Relaxed structures: FeAl6

In FeAl6, every Fe atom was replaced by Mn, Ni or Re. Each began in the structure of FeAl6, and the atoms and the lattice relaxed within its symmetry.

NiAl6 (Cmcm), unstable to distortion according to a learned potential, relaxed in PBEsol (VASP):
{"group": "Cmcm", "cell": {"a": 7.491, "b": 6.329, "c": 8.948}, "sites": [["Al", "8e", 0.1807, 0.5, 0], ["Al", "8f", 0, 0.1424, 0.1031], ["Al", "8g", 0.1826, 0.2056, 0.75], ["Ni", "4c", 0, 0.4659, 0.25]]}

ReAl6 (Cmcm), relaxed in PBEsol (VASP):
{"group": "Cmcm", "cell": {"a": 7.584, "b": 6.576, "c": 9.021}, "sites": [["Al", "8e", 0.1753, 0.5, 0], ["Al", "8f", 0, 0.1323, 0.1002], ["Al", "8g", 0.1802, 0.208, 0.75], ["Re", "4c", 0, 0.4564, 0.25]]}
